Relaxed structures: VCoSi

In VCoSi, a fraction x of the V atoms was replaced by Mo. Every composition used one cell of 12 atoms with 4 of these sites, and the atoms and the lattice relaxed.

VMoCo2Si2 (P-4m2), spin-polarized, relaxed in PBE (Quantum ESPRESSO):
{"group": "P-4m2", "cell": {"a": 3.876, "c": 5.486}, "sites": [["Co", "2g", 0, 0.5, 0.2536], ["Mo", "1a", 0, 0, 0], ["Si", "1b", 0.5, 0.5, 0], ["Si", "1d", 0, 0, 0.5], ["V", "1c", 0.5, 0.5, 0.5]]}
